TiRhCoSn (F-43m)

The starting structure is a calculated one from the Open Quantum Materials Database.

PBEsol: plane-wave DFT (our DFT code), gave the structure
PET-OMat-S: machine-learned potential, relaxed for itself
r2SCAN: meta-GGA DFT (our DFT code), relaxed for itself

Computing times, on virtual CPUs of a shared AMD EPYC server
Method | k-points | One run
PBEsol (our DFT code) | 10×10×10 | 28 s on 1 CPU
r2SCAN (our DFT code) | 10×10×10 | 29 s on 1 CPU
HSE06 (our DFT code) | 10×10×10 | 48 s on 12 CPUs
HISS (our DFT code) | 10×10×10 | 49 s on 12 CPUs
PET-OMat-S | n/a | under 1 s on 1 CPU
PBEsol+DMFT (w2dynamics) | 10×10×10 | not given
One run is the wall time to compute the 4-atom cell from scratch, at fixed geometry with those k-points, plus any analysis of its bands, orbitals and charges, which differs between methods. DMFT's k-points and times are for primitive cells, which can have fewer atoms, and one run covers its bands and all the iterations of its loop.

The density of states is a broadened average over interpolated bands, and can be 20% or more from the value at the Fermi level itself. Bulk TiRhCoSn was computed with parallel spins. At its relaxed geometry under PBEsol, the lower of two antiparallel starts ends about 35 meV per magnetic atom lower, so the moment, gap and stability given are not the ground state's.

data_TiRhCoSn
_symmetry_space_group_name_H-M 'F-43m'
_symmetry_Int_Tables_number 216
_cell_length_a 6.163
_cell_length_b 6.163
_cell_length_c 6.163
_cell_angle_alpha 90
_cell_angle_beta 90
_cell_angle_gamma 90
loop_
_atom_site_label
_atom_site_fract_x
_atom_site_fract_y
_atom_site_fract_z
Ti1 0 0 0
Co1 0.25 0.25 0.25
Rh1 0.25 0.25 0.75
Sn1 0 0 0.5

At 0 K, PBEsol finds no imaginary vibration at the zone centre.

Property | Method and value
Formation energy (eV/atom) | PBEsol gives −0.528, PET-OMat-S gives −0.512, r2SCAN gives −0.587
Spin moment per atom (μB) | PBEsol gives 0.45, r2SCAN gives 0.50
Volume per atom (Å³) | PBEsol gives 14.63, PET-OMat-S gives 15.24, r2SCAN gives 15.01
Bulk modulus (GPa) | PBEsol gives 188, PET-OMat-S gives 169, r2SCAN gives 180
Density of states at E_F (states/eV per atom) | PBEsol gives 0.75, r2SCAN gives 0.18
Shear modulus (GPa) | PBEsol gives 44, PET-OMat-S gives 67, r2SCAN gives 72

It has no band gap in PBEsol, and the states at the Fermi level are mainly Co d, Ti d and Rh d. Local-orbital LDA in the program SIESTA disagrees on the density of states at E_F, giving 1.06 states/eV per atom. Dynamical mean-field theory (PBEsol+DMFT in w2dynamics; U = 7.3 eV and J = 0.88 eV on Co d; U = 4.5 eV and J = 0.67 eV on Rh d; U = 3.7 eV and J = 0.57 eV on Ti d) describes the paramagnet at 600 K. Such results depend on U and J. The paramagnet is a bad metal, in which d electrons of Co scatter too strongly to form quasiparticles, so it has no mass enhancement. It has unscreened d moments of up to 1.1 μB.